Relaxed structures: CuTiGe

Films of CuTiGe with (100) faces were cut to different thicknesses. Each has the bulk's composition, and bare surfaces. Indices refer to the conventional cell of the ordered crystal (Cmcm). The in-plane lattice was held at the bulk's, and all atoms relaxed.

CuTiGe (Cmcm), relaxed in PBE (VASP):
{"group": "Cmcm", "cell": {"a": 3.772, "b": 9.161, "c": 5.148}, "sites": [["Cu", "4a", 0, 0, 0], ["Ge", "4c", 0, 0.3921, 0.25], ["Ti", "4c", 0, 0.3005, 0.75]]}

The (100) surface of CuTiGe (Cmcm), 3.8 Å film, relaxed in PBE (VASP):
12
Lattice="9.1605 0 0 0 5.1485 0 0 0 14.8824" pbc="T T F"
Cu 4.58 0 6.321
Cu 4.58 2.574 6.321
Ge 1.385 1.287 6.436
Ge 7.775 3.861 6.436
Ti 7.883 1.287 6.758
Ti 1.278 3.861 6.758
Ti 3.302 1.287 8.125
Ti 5.858 3.861 8.125
Ge 5.965 1.287 8.446
Ge 3.195 3.861 8.446
Cu 0 0 8.561
Cu 0 2.574 8.561

The (100) surface of CuTiGe (Cmcm), 5.6 Å film, relaxed in PBE (VASP):
18
Lattice="9.1605 0 0 0 5.1485 0 0 0 16.7648" pbc="T T F"
Ge 1.184 1.287 6.342
Ge 7.976 3.861 6.342
Cu 4.58 0 6.625
Cu 4.58 2.574 6.625
Ti 7.582 1.287 6.661
Ti 1.578 3.861 6.661
Cu 0 0 8.382
Ti 2.706 1.287 8.382
Ge 5.692 1.287 8.382
Cu 0 2.574 8.382
Ge 3.469 3.861 8.382
Ti 6.455 3.861 8.382
Cu 4.58 0 10.14
Ti 7.582 1.287 10.104
Cu 4.58 2.574 10.14
Ti 1.578 3.861 10.104
Ge 1.184 1.287 10.423
Ge 7.976 3.861 10.423

The (100) surface of CuTiGe (Cmcm), 7.5 Å film, relaxed in PBE (VASP):
24
Lattice="9.1605 0 0 0 5.1485 0 0 0 18.6471" pbc="T T F"
Ge 1.266 1.287 6.326
Ge 7.895 3.861 6.326
Cu 4.58 0 6.551
Cu 4.58 2.574 6.551
Ti 7.789 1.287 6.684
Ti 1.371 3.861 6.684
Ge 5.709 1.287 8.243
Ge 3.451 3.861 8.243
Ti 2.738 1.287 8.393
Ti 6.423 3.861 8.393
Cu 0 0 8.531
Cu 0 2.574 8.531
Cu 4.58 0 10.116
Cu 4.58 2.574 10.116
Ti 7.318 1.287 10.255
Ti 1.843 3.861 10.255
Ge 1.129 1.287 10.404
Ge 8.031 3.861 10.404
Ti 3.209 1.287 11.964
Ti 5.951 3.861 11.964
Cu 0 0 12.096
Cu 0 2.574 12.096
Ge 5.846 1.287 12.321
Ge 3.315 3.861 12.321
